Relaxed structures: TaWO4

In TaWO4, one Ta atom in 4 was replaced by V, Nb or Sb. All runs used one cell of 24 atoms, in which the atoms and the lattice relaxed.

V substituting for Ta in TaWO4 (P-6m2), 1 in 4, spin-polarized, relaxed in rVV10:
{"group": "P-6m2", "cell": {"a": 5.807, "c": 9.81}, "sites": [["O", "2g", 0, 0, 0.1249], ["O", "2h", "1/3", "2/3", 0.3777], ["O", "6n", 0.3257, 0.1629, 0.3785], ["O", "6n", 0.5, 0.0001, 0.1249], ["Ta", "3k", 0.5031, 0.0063, 0.5], ["V", "1b", 0, 0, 0.5], ["W", "1c", "1/3", "2/3", 0], ["W", "3j", 0.3332, 0.1666, 0]]}

Nb substituting for Ta in TaWO4 (P-6m2), 1 in 4, relaxed in rVV10:
{"group": "P-6m2", "cell": {"a": 5.86, "c": 9.821}, "sites": [["Nb", "1b", 0, 0, 0.5], ["O", "2g", 0, 0, 0.1243], ["O", "2h", "1/3", "2/3", 0.3764], ["O", "6n", 0.0001, 0.5, 0.1241], ["O", "6n", 0.3399, 0.1699, 0.3772], ["Ta", "3k", 0.0021, 0.5011, 0.5], ["W", "1c", "1/3", "2/3", 0], ["W", "3j", 0.3333, 0.1667, 0]]}

Sb substituting for Ta in TaWO4 (P-6m2), 1 in 4, relaxed in rVV10:
{"group": "P-6m2", "cell": {"a": 5.945, "c": 9.807}, "sites": [["O", "2g", 0, 0, 0.1239], ["O", "2h", "1/3", "2/3", 0.3773], ["O", "6n", 0.0009, 0.5004, 0.1234], ["O", "6n", 0.3804, 0.1902, 0.3735], ["Sb", "1b", 0, 0, 0.5], ["Ta", "3k", 0.0021, 0.501, 0.5], ["W", "1c", "1/3", "2/3", 0], ["W", "3j", 0.3339, 0.167, 0]]}
